Relaxed structures: Hg4GeS6

Biaxial strain was applied to Hg4GeS6 in the (001) plane. Positive strain is tensile. Indices refer to the conventional cell of the ordered crystal (Cc). The atoms and the rest of the lattice relaxed, so that the only stress is the imposed one.

Hg4GeS6 (Cc), relaxed in PBE (VASP):
{"group": "Cc", "cell": {"a": 12.685, "b": 7.347, "c": 12.719, "beta": 109.86}, "sites": [["Ge", "4a", 0.0536, 0.2286, 0.2563], ["Hg", "4a", 0.1223, 0.304, 0.8482], ["Hg", "4a", 0.3064, 0.3816, 0.1955], ["Hg", "4a", 0.3253, 0.0969, 0.5071], ["Hg", "4a", 0.4899, 0.4385, 0.0016], ["S", "4a", 0.1039, 0.478, 0.1819], ["S", "4a", 0.1251, 0.2682, 0.441], ["S", "4a", 0.1259, 0.0164, 0.7059], ["S", "4a", 0.3104, 0.2513, 0.0079], ["S", "4a", 0.3679, 0.2616, 0.7004], ["S", "4a", 0.4343, 0.2667, 0.3872]]}

Hg4GeS6 (Cc), relaxed in rSCAN (VASP):
{"group": "Cc", "cell": {"a": 12.51, "b": 7.259, "c": 12.529, "beta": 109.63}, "sites": [["Ge", "4a", 0.4468, 0.2674, 0.2435], ["Hg", "4a", 0.0096, 0.0638, 0.498], ["Hg", "4a", 0.1744, 0.4027, 0.9926], ["Hg", "4a", 0.1947, 0.1193, 0.3044], ["Hg", "4a", 0.3773, 0.1981, 0.6529], ["S", "4a", 0.0655, 0.233, 0.1126], ["S", "4a", 0.1331, 0.2396, 0.797], ["S", "4a", 0.1896, 0.249, 0.4925], ["S", "4a", 0.3719, 0.488, 0.7938], ["S", "4a", 0.3734, 0.2263, 0.0579], ["S", "4a", 0.3988, 0.0187, 0.3218]]}

Hg4GeS6 (Cc), -1.5% biaxial strain in the (001) plane, relaxed in PBE (VASP):
{"group": "Cc", "cell": {"a": 12.495, "b": 7.236, "c": 12.842, "beta": 109.54}, "sites": [["Ge", "4a", 0.051, 0.2313, 0.2555], ["Hg", "4a", 0.1281, 0.3056, 0.8503], ["Hg", "4a", 0.306, 0.378, 0.1963], ["Hg", "4a", 0.326, 0.1046, 0.5055], ["Hg", "4a", 0.4924, 0.4382, 0.0037], ["S", "4a", 0.1016, 0.4836, 0.1812], ["S", "4a", 0.1233, 0.2751, 0.438], ["S", "4a", 0.1269, 0.0145, 0.7057], ["S", "4a", 0.3114, 0.2485, 0.0108], ["S", "4a", 0.3635, 0.2594, 0.6996], ["S", "4a", 0.4349, 0.2676, 0.3865]]}

Hg4GeS6 (Cc), -0.75% biaxial strain in the (001) plane, relaxed in PBE (VASP):
{"group": "Cc", "cell": {"a": 12.59, "b": 7.291, "c": 12.781, "beta": 109.71}, "sites": [["Ge", "4a", 0.0523, 0.2299, 0.2558], ["Hg", "4a", 0.125, 0.3052, 0.8495], ["Hg", "4a", 0.3062, 0.3801, 0.1958], ["Hg", "4a", 0.3257, 0.1004, 0.5062], ["Hg", "4a", 0.4914, 0.4384, 0.0027], ["S", "4a", 0.1028, 0.4807, 0.1816], ["S", "4a", 0.1243, 0.2716, 0.4394], ["S", "4a", 0.1263, 0.0158, 0.7059], ["S", "4a", 0.3109, 0.2502, 0.0092], ["S", "4a", 0.3657, 0.2602, 0.7], ["S", "4a", 0.4345, 0.2671, 0.3869]]}

Hg4GeS6 (Cc), +0.75% biaxial strain in the (001) plane, relaxed in PBE (VASP):
{"group": "Cc", "cell": {"a": 12.78, "b": 7.402, "c": 12.662, "beta": 110.03}, "sites": [["Ge", "4a", 0.0548, 0.2276, 0.2568], ["Hg", "4a", 0.1196, 0.3024, 0.8467], ["Hg", "4a", 0.3064, 0.3822, 0.1951], ["Hg", "4a", 0.3249, 0.0933, 0.5083], ["Hg", "4a", 0.4886, 0.4387, 0.0006], ["S", "4a", 0.1051, 0.4755, 0.1826], ["S", "4a", 0.1257, 0.0166, 0.7059], ["S", "4a", 0.1258, 0.2647, 0.4426], ["S", "4a", 0.3098, 0.2523, 0.0064], ["S", "4a", 0.3701, 0.2631, 0.7005], ["S", "4a", 0.4342, 0.2664, 0.3874]]}

Hg4GeS6 (Cc), +1.5% biaxial strain in the (001) plane, relaxed in PBE (VASP):
{"group": "Cc", "cell": {"a": 12.875, "b": 7.457, "c": 12.603, "beta": 110.22}, "sites": [["Ge", "4a", 0.0563, 0.2271, 0.2574], ["Hg", "4a", 0.116, 0.3003, 0.8446], ["Hg", "4a", 0.3066, 0.3817, 0.1945], ["Hg", "4a", 0.3237, 0.0876, 0.5114], ["Hg", "4a", 0.488, 0.4404, 0.9994], ["S", "4a", 0.1065, 0.4733, 0.1831], ["S", "4a", 0.1258, 0.0164, 0.706], ["S", "4a", 0.1265, 0.2615, 0.4443], ["S", "4a", 0.3093, 0.2544, 0.0043], ["S", "4a", 0.3724, 0.2649, 0.7005], ["S", "4a", 0.4339, 0.2654, 0.3876]]}

Hg4GeS6 (Cc), +1.5% biaxial strain in the (001) plane, relaxed in rSCAN (VASP):
{"group": "Cc", "cell": {"a": 12.697, "b": 7.368, "c": 12.41, "beta": 110.01}, "sites": [["Ge", "4a", 0.0557, 0.2303, 0.2574], ["Hg", "4a", 0.117, 0.2998, 0.8445], ["Hg", "4a", 0.3054, 0.3825, 0.1948], ["Hg", "4a", 0.3245, 0.0897, 0.5097], ["Hg", "4a", 0.4878, 0.4363, 0.0001], ["S", "4a", 0.1036, 0.4765, 0.1794], ["S", "4a", 0.1279, 0.0129, 0.7064], ["S", "4a", 0.1281, 0.2668, 0.4453], ["S", "4a", 0.3094, 0.2534, 0.0044], ["S", "4a", 0.3713, 0.2637, 0.7029], ["S", "4a", 0.4342, 0.2663, 0.3881]]}

Hg4GeS6 (Cc), +1.5% biaxial strain in the (001) plane, other dimensions held, relaxed in PBE (VASP):
{"group": "Cc", "cell": {"a": 12.875, "b": 7.457, "c": 12.741, "beta": 110.14}, "sites": [["Ge", "4a", 0.0555, 0.2258, 0.2568], ["Hg", "4a", 0.1182, 0.3026, 0.847], ["Hg", "4a", 0.3074, 0.3813, 0.1948], ["Hg", "4a", 0.3241, 0.0902, 0.5097], ["Hg", "4a", 0.4884, 0.4419, 0.0002], ["S", "4a", 0.1076, 0.4733, 0.1857], ["S", "4a", 0.124, 0.0184, 0.7054], ["S", "4a", 0.125, 0.2596, 0.442], ["S", "4a", 0.3095, 0.2534, 0.0058], ["S", "4a", 0.3715, 0.2649, 0.6985], ["S", "4a", 0.4338, 0.2658, 0.3871]]}
